Relaxed structures: Li2TiTeO6

In Li2TiTeO6, one Li atom in 8 (3-fold site) was replaced by Na, Zn or Pb. All runs used one cell of 40 atoms, in which the atoms and the lattice relaxed.

Na substituting for Li (3-fold site) in Li2TiTeO6 (R3), 1 in 8, relaxed in r2SCAN:
{"group": "R3", "cell": {"a": 10.209, "c": 13.356}, "sites": [["Li", "3a", 0, 0, 0.9995], ["Li", "9b", 0.0021, 0.4995, 0.4877], ["Li", "9b", 0.1656, 0.3339, 0.3321], ["Na", "3a", 0, 0, 0.4776], ["O", "9b", 0.0051, 0.2078, 0.4485], ["O", "9b", 0.0065, 0.3099, 0.9507], ["O", "9b", 0.0067, 0.8153, 0.9515], ["O", "9b", 0.0189, 0.1601, 0.117], ["O", "9b", 0.022, 0.8598, 0.6182], ["O", "9b", 0.0232, 0.6668, 0.1174], ["O", "9b", 0.1683, 0.0254, 0.7818], ["O", "9b", 0.1724, 0.1439, 0.289], ["Te", "3a", 0, 0, 0.707], ["Te", "9b", 0.0049, 0.5019, 0.7085], ["Ti", "3a", 0, 0, 0.214], ["Ti", "9b", 0.1672, 0.3354, 0.5453]]}

Na substituting for Li (3-fold site) in Li2TiTeO6 (R3), 1 in 8, relaxed in PBEsol:
{"group": "R3", "cell": {"a": 10.23, "c": 13.352}, "sites": [["Li", "3a", 0, 0, 0.9993], ["Li", "9b", 0.0023, 0.4995, 0.4873], ["Li", "9b", 0.1656, 0.3339, 0.3319], ["Na", "3a", 0, 0, 0.4764], ["O", "9b", 0.0008, 0.69, 0.4511], ["O", "9b", 0.0059, 0.2084, 0.449], ["O", "9b", 0.0061, 0.3098, 0.9504], ["O", "9b", 0.0061, 0.8154, 0.9511], ["O", "9b", 0.0181, 0.1592, 0.1175], ["O", "9b", 0.0223, 0.8593, 0.6179], ["O", "9b", 0.1694, 0.0258, 0.7821], ["O", "9b", 0.1718, 0.1438, 0.2889], ["Te", "3a", 0, 0, 0.7073], ["Te", "9b", 0.0052, 0.5022, 0.7088], ["Ti", "3a", 0, 0, 0.2142], ["Ti", "9b", 0.1672, 0.3353, 0.5454]]}

Zn substituting for Li (3-fold site) in Li2TiTeO6 (R3), 1 in 8, relaxed in r2SCAN:
{"group": "R3", "cell": {"a": 10.148, "c": 13.487}, "sites": [["Li", "3a", 0, 0, 0.0031], ["Li", "9b", 0.1669, 0.833, 0.3306], ["Li", "9b", 0.1678, 0.336, 0.8226], ["O", "9b", 0.0029, 0.1884, 0.4491], ["O", "9b", 0.0046, 0.6897, 0.4487], ["O", "9b", 0.0054, 0.8168, 0.9519], ["O", "9b", 0.0058, 0.314, 0.9526], ["O", "9b", 0.0185, 0.8586, 0.6163], ["O", "9b", 0.0203, 0.1636, 0.1164], ["O", "9b", 0.1708, 0.022, 0.7829], ["O", "9b", 0.173, 0.1481, 0.2853], ["Te", "3a", 0, 0, 0.7086], ["Te", "9b", 0.0016, 0.5021, 0.7076], ["Ti", "3a", 0, 0, 0.2122], ["Ti", "9b", 0.1702, 0.8296, 0.5456], ["Zn", "3a", 0, 0, 0.4883]]}

Zn substituting for Li (3-fold site) in Li2TiTeO6 (R3), 1 in 8, relaxed in PBEsol:
{"group": "R3", "cell": {"a": 10.166, "c": 13.483}, "sites": [["Li", "3a", 0, 0, 0.0032], ["Li", "9b", 0.1668, 0.3337, 0.3304], ["Li", "9b", 0.1678, 0.336, 0.8226], ["O", "9b", 0.0045, 0.1886, 0.4494], ["O", "9b", 0.0045, 0.8164, 0.9516], ["O", "9b", 0.0049, 0.3136, 0.9521], ["O", "9b", 0.0059, 0.69, 0.4492], ["O", "9b", 0.0187, 0.858, 0.6159], ["O", "9b", 0.0195, 0.1625, 0.1168], ["O", "9b", 0.1718, 0.0223, 0.7833], ["O", "9b", 0.1722, 0.148, 0.2847], ["Te", "3a", 0, 0, 0.7087], ["Te", "9b", 0.0015, 0.5021, 0.708], ["Ti", "3a", 0, 0, 0.2123], ["Ti", "9b", 0.1702, 0.8296, 0.5456], ["Zn", "3a", 0, 0, 0.4884]]}

Pb substituting for Li (3-fold site) in Li2TiTeO6 (R3), 1 in 8, relaxed in r2SCAN:
{"group": "R3", "cell": {"a": 10.403, "c": 13.454}, "sites": [["Li", "3a", 0, 0, 0.0001], ["Li", "9b", 0.0023, 0.4971, 0.4848], ["Li", "9b", 0.1655, 0.3362, 0.3297], ["O", "9b", 0.0037, 0.8169, 0.9534], ["O", "9b", 0.0058, 0.2252, 0.4494], ["O", "9b", 0.0062, 0.304, 0.9507], ["O", "9b", 0.0189, 0.157, 0.1189], ["O", "9b", 0.0255, 0.6689, 0.1199], ["O", "9b", 0.0269, 0.8629, 0.6182], ["O", "9b", 0.1661, 0.0273, 0.7814], ["O", "9b", 0.1719, 0.1411, 0.2933], ["Pb", "3a", 0, 0, 0.4618], ["Te", "3a", 0, 0, 0.7064], ["Te", "9b", 0.0107, 0.5062, 0.7085], ["Ti", "3a", 0, 0, 0.2112], ["Ti", "9b", 0.1702, 0.3438, 0.5458]]}

Pb substituting for Li (3-fold site) in Li2TiTeO6 (R3), 1 in 8, relaxed in PBEsol:
{"group": "R3", "cell": {"a": 10.416, "c": 13.436}, "sites": [["Li", "3a", 0, 0, 0.0002], ["Li", "9b", 0.0029, 0.497, 0.4843], ["Li", "9b", 0.1651, 0.3361, 0.3296], ["O", "9b", 0.0025, 0.8169, 0.9531], ["O", "9b", 0.0059, 0.304, 0.9504], ["O", "9b", 0.0071, 0.2254, 0.45], ["O", "9b", 0.0182, 0.1563, 0.12], ["O", "9b", 0.0239, 0.6671, 0.1205], ["O", "9b", 0.0267, 0.862, 0.617], ["O", "9b", 0.1674, 0.0275, 0.7811], ["O", "9b", 0.1704, 0.1411, 0.2934], ["Pb", "3a", 0, 0, 0.4615], ["Te", "3a", 0, 0, 0.7063], ["Te", "9b", 0.0108, 0.5067, 0.7089], ["Ti", "3a", 0, 0, 0.2119], ["Ti", "9b", 0.1701, 0.3433, 0.5457]]}
